Relaxed structures: Sc3AuIn2

In Sc3AuIn2, one In atom in 8 was replaced by Zn, Ga or Sn. All runs used one cell of 24 atoms, in which the atoms and the lattice relaxed.

Sc3AuIn2 (P4/mmm), relaxed in r2SCAN:
{"group": "P4/mmm", "cell": {"a": 3.348, "c": 11.451}, "sites": [["Au", "1d", 0.5, 0.5, 0.5], ["In", "2h", 0.5, 0.5, 0.1754], ["Sc", "1a", 0, 0, 0], ["Sc", "2g", 0, 0, 0.3506]]}

Sc3AuIn2 (P4/mmm), relaxed in PBEsol:
{"group": "P4/mmm", "cell": {"a": 3.308, "c": 11.384}, "sites": [["Au", "1d", 0.5, 0.5, 0.5], ["In", "2h", 0.5, 0.5, 0.1751], ["Sc", "1a", 0, 0, 0], ["Sc", "2g", 0, 0, 0.3499]]}

Zn substituting for In in Sc3AuIn2 (P4/mmm), 1 in 8, relaxed in r2SCAN:
{"group": "I4mm", "cell": {"a": 6.81, "c": 21.827}, "sites": [["Au", "2a", 0, 0, 0.5027], ["Au", "2a", 0, 0, 0.9894], ["Au", "4b", 0, 0.5, 0.4983], ["In", "2a", 0, 0, 0.1649], ["In", "2a", 0, 0, 0.6644], ["In", "2a", 0, 0, 0.8396], ["In", "4b", 0, 0.5, 0.1639], ["In", "4b", 0, 0.5, 0.3378], ["Sc", "8c", 0.2421, 0.2421, 0.4229], ["Sc", "8c", 0.2463, 0.2463, 0.0746], ["Sc", "8c", 0.2471, 0.2471, 0.253], ["Zn", "2a", 0, 0, 0.3369]]}

Zn substituting for In in Sc3AuIn2 (P4/mmm), 1 in 8, relaxed in PBEsol:
{"group": "I4mm", "cell": {"a": 6.768, "c": 21.446}, "sites": [["Au", "2a", 0, 0, 0.5019], ["Au", "2a", 0, 0, 0.9919], ["Au", "4b", 0, 0.5, 0.4979], ["In", "2a", 0, 0, 0.1652], ["In", "2a", 0, 0, 0.6648], ["In", "2a", 0, 0, 0.839], ["In", "4b", 0, 0.5, 0.1642], ["In", "4b", 0, 0.5, 0.3375], ["Sc", "8c", 0.2427, 0.2427, 0.4225], ["Sc", "8c", 0.2468, 0.2468, 0.2529], ["Sc", "8c", 0.247, 0.247, 0.0751], ["Zn", "2a", 0, 0, 0.3364]]}

Ga substituting for In in Sc3AuIn2 (P4/mmm), 1 in 8, relaxed in r2SCAN:
{"group": "I4mm", "cell": {"a": 6.728, "c": 22.379}, "sites": [["Au", "2a", 0, 0, 0.5121], ["Au", "2a", 0, 0, 0.9865], ["Au", "4b", 0, 0.5, 0.4966], ["Ga", "2a", 0, 0, 0.3374], ["In", "2a", 0, 0, 0.1636], ["In", "2a", 0, 0, 0.6635], ["In", "2a", 0, 0, 0.8396], ["In", "4b", 0, 0.5, 0.1634], ["In", "4b", 0, 0.5, 0.338], ["Sc", "8c", 0.2395, 0.2395, 0.4231], ["Sc", "8c", 0.2439, 0.2439, 0.0744], ["Sc", "8c", 0.2461, 0.2461, 0.2528]]}

Ga substituting for In in Sc3AuIn2 (P4/mmm), 1 in 8, relaxed in PBEsol:
{"group": "I4mm", "cell": {"a": 6.645, "c": 22.273}, "sites": [["Au", "2a", 0, 0, 0.5102], ["Au", "2a", 0, 0, 0.988], ["Au", "4b", 0, 0.5, 0.4973], ["Ga", "2a", 0, 0, 0.3371], ["In", "2a", 0, 0, 0.1638], ["In", "2a", 0, 0, 0.6633], ["In", "2a", 0, 0, 0.8395], ["In", "4b", 0, 0.5, 0.1634], ["In", "4b", 0, 0.5, 0.3378], ["Sc", "8c", 0.2399, 0.2399, 0.4229], ["Sc", "8c", 0.2441, 0.2441, 0.0748], ["Sc", "8c", 0.2465, 0.2465, 0.2526]]}

Sn substituting for In in Sc3AuIn2 (P4/mmm), 1 in 8, relaxed in r2SCAN:
{"group": "I4mm", "cell": {"a": 6.713, "c": 22.81}, "sites": [["Au", "2a", 0, 0, 0.5114], ["Au", "2a", 0, 0, 0.9894], ["Au", "4b", 0, 0.5, 0.0001], ["In", "2a", 0, 0, 0.1629], ["In", "2a", 0, 0, 0.6614], ["In", "2a", 0, 0, 0.8385], ["In", "4b", 0, 0.5, 0.1622], ["In", "4b", 0, 0.5, 0.3379], ["Sc", "8c", 0.2445, 0.2445, 0.4255], ["Sc", "8c", 0.2445, 0.2445, 0.0744], ["Sc", "8c", 0.2499, 0.2499, 0.75], ["Sn", "2a", 0, 0, 0.3368]]}

Sn substituting for In in Sc3AuIn2 (P4/mmm), 1 in 8, relaxed in PBEsol:
{"group": "I4mm", "cell": {"a": 6.632, "c": 22.668}, "sites": [["Au", "2a", 0, 0, 0.5104], ["Au", "2a", 0, 0, 0.9906], ["Au", "4b", 0, 0.5, 0], ["In", "2a", 0, 0, 0.1632], ["In", "2a", 0, 0, 0.6612], ["In", "2a", 0, 0, 0.8386], ["In", "4b", 0, 0.5, 0.1623], ["In", "4b", 0, 0.5, 0.3377], ["Sc", "8c", 0.2443, 0.2443, 0.4251], ["Sc", "8c", 0.2444, 0.2444, 0.0748], ["Sc", "8c", 0.2495, 0.2495, 0.75], ["Sn", "2a", 0, 0, 0.3364]]}
